Relaxed structures: Ta4MnS8

One point defect at a time was put into Ta4MnS8: Ta vacancy (site 2 of 2); Mn-on-Ta antisite (site 2 of 2). The perfect cell has 26 atoms. Its lattice was held, and the atoms relaxed.

A neutral Ta vacancy (site 2 of 2) in Ta4MnS8 (P63/mmc), 26-atom cell, spin-polarized, relaxed in PBE (GPAW):
{"group": "P-6m2", "cell": {"a": 6.684, "c": 12.459}, "sites": [["Mn", "2g", 0, 0, 0.2347], ["S", "2h", "1/3", "2/3", 0.1228], ["S", "2i", "2/3", "1/3", 0.3714], ["S", "6n", 0.1671, 0.3342, 0.3743], ["S", "6n", 0.3468, 0.1734, 0.1291], ["Ta", "1b", 0, 0, 0.5], ["Ta", "3j", 0.5052, 0.0103, 0], ["Ta", "3k", 0.5054, 0.0109, 0.5]]}

A neutral Mn-on-Ta antisite (site 2 of 2) in Ta4MnS8 (P63/mmc), 26-atom cell, spin-polarized, relaxed in PBE (GPAW):
{"group": "P-6m2", "cell": {"a": 6.684, "c": 12.459}, "sites": [["Mn", "1a", 0, 0, 0], ["Mn", "2g", 0, 0, 0.2549], ["S", "2h", "1/3", "2/3", 0.1273], ["S", "2i", "2/3", "1/3", 0.3705], ["S", "6n", 0.1689, 0.3379, 0.3751], ["S", "6n", 0.3213, 0.1607, 0.1201], ["Ta", "1b", 0, 0, 0.5], ["Ta", "3j", 0.0045, 0.5022, 0], ["Ta", "3k", 0.506, 0.0121, 0.5]]}
